Ba4PbSeI2 (P2/m)

The starting structure is a calculated one from the Alexandria database (agm004859391).

We optimised the atoms and lattice with plane-wave r2SCAN in VASP, keeping the symmetry. We then ran the hybrid HSE06 (PySCF) on the result. For comparison we relaxed it with PBEsol (VASP).

Computing times, on virtual CPUs of a shared Intel Xeon server
Method | k-points | One run
r2SCAN (VASP) | 3×5×3 | not given
PBEsol (VASP) | 3×5×3 | not given
LAK (VASP) | 3×5×3 | not given
TASK (VASP) | 3×5×3 | not given
HSE06 (PySCF) | 2×3×2 | 56 min on 1 CPU
One run is the wall time to compute the 8-atom cell from scratch, at fixed geometry with those k-points, plus any analysis of its bands, orbitals and charges, which differs between methods.

Spin-orbit coupling is left out of the properties listed below, though the crystal holds I and Pb. The formation energy's elemental references include the I2 molecule. Optical values are for the mean permittivity over polarisations, from direct transitions, broadened by 0.1 eV or more, and lack excitons, local fields and phonons. They have a k-mesh of their own (4×8×4), which can leave them a few per cent off. In tests on known crystals, the index and extinction at 193 nm were typically 0.1 off, and at times 0.6.

The crystal is monoclinic (P2/m). Its primitive cell in JSON:
{"lattice_angstrom": [[8.5207, 0.0, -0.0734], [0.0, 5.0053, 0.0], [-2.854, 0.0, 8.3643]], "species": ["Se", "I", "I", "Ba", "Ba", "Ba", "Ba", "Pb"], "fractional": [[0.5, 0.5, 0.0], [0.0, 0.5, 0.5], [0.5, 0.0, 0.5], [0.2635, 0.0, 0.7898], [0.7365, 0.0, 0.2102], [0.2413, 0.5, 0.2179], [0.7587, 0.5, 0.7821], [0.0, 0.0, 0.0]]}

Property | r2SCAN | HSE06 | PBEsol
Band gap (eV) | 0.00 | 0.24 | 0.00
Formation energy (eV/atom) | −1.717 | n/a | −1.486
Volume per atom (Å³) | 44.46 | n/a | 41.35
Reflectance at 589 nm (%) | 24.1 | n/a | 23.1
Refractive index at 589 nm | 2.52 | n/a | 2.38
Extinction coefficient at 193 nm | 1.35 | n/a | 1.53

It has no band gap in r2SCAN. TASK in the program VASP disagrees on the extinction coefficient at 193 nm, giving 0.72.

At 0 K, the machine-learned potential PET-OMat-S+D3(BJ) finds no imaginary vibration in a supercell of 64 atoms.